Relaxed structures: SnPtS4

One point defect at a time was put into SnPtS4: Pt-on-S antisite (site 4 of 4); S-on-Pt antisite. The perfect cell has 24 atoms. Its lattice was held, and the atoms relaxed.

A neutral Pt-on-S antisite (site 4 of 4) in SnPtS4 (P3m1), 24-atom cell, relaxed in rev-vdW-DF2 (VASP):
{"group": "P3m1", "cell": {"a": 7.242, "c": 11.145}, "sites": [["Pt", "1a", 0, 0, 0.4651], ["Pt", "1c", "2/3", "1/3", 0.6156], ["Pt", "3d", 0.1665, 0.3331, 0.6132], ["S", "1a", 0, 0, 0], ["S", "1b", "1/3", "2/3", 0.725], ["S", "1c", "2/3", "1/3", 0.2703], ["S", "3d", 0.006, 0.503, 0.0041], ["S", "3d", 0.1586, 0.3172, 0.2792], ["S", "3d", 0.3282, 0.1641, 0.7199], ["S", "3d", 0.5004, 0.0009, 0.507], ["Sn", "1b", "1/3", "2/3", 0.147], ["Sn", "3d", 0.3329, 0.1665, 0.1358]]}
